Orthorhombic RuPt2Ni3Si3 from first principles

This crystal was modelled from RuPd2Ni3Si3 (Amm2; itself made from PdNiSi by substitution) by replacing Pd by Pt.

How was it computed?
Structure relaxed by PBEsol in the program VASP. Relaxed separately: the machine-learned potential SevenNet-l3i5.

Computing times, on virtual CPUs of a shared server
Method | k-points | One run
PBEsol (VASP) | 9×7×7 | not given
r2SCAN (Quantum ESPRESSO) | 9×7×7 | 4.5 min on 16 CPUs
SevenNet-l3i5 | n/a | 1.1 s on 1 CPU
One run is the wall time to compute the 9-atom cell from scratch, at fixed geometry with those k-points, plus any analysis of its bands, orbitals and charges, which differs between methods.

The density of states is a broadened average over interpolated bands, and can be 20% or more from the value at the Fermi level itself. The properties listed below are for a state with no moment on Ni.

What does the calculation predict?
Method | Formation energy (eV/atom) | Volume per atom (Å³) | Bulk modulus (GPa) | Density of states at E_F (states/eV per atom)
PBEsol | −0.626 | 12.28 | n/a | 0.46
SevenNet-l3i5 | −0.648 | 12.61 | 230 | n/a

It has no band gap in PBEsol, and the states at the Fermi level are mainly Ni d, Ru d and Pt d.

What is known of its stability?
At 0 K, SevenNet-l3i5 finds no imaginary vibration in a supercell of 72 atoms.

Where are the atoms?
Orthorhombic, Amm2 (No. 38), with a = 3.582 Å, b = 9.996 Å, c = 6.173 Å
Si 4d (0, 0.160, 0.496), 2b (1/2, 0, 0.007)
Ni 4d (0, 0.129, 0.123), 2a (0, 0, 0.755)
Ru 2b (1/2, 0, 0.395)
Pt 4e (1/2, 0.294, 0.303)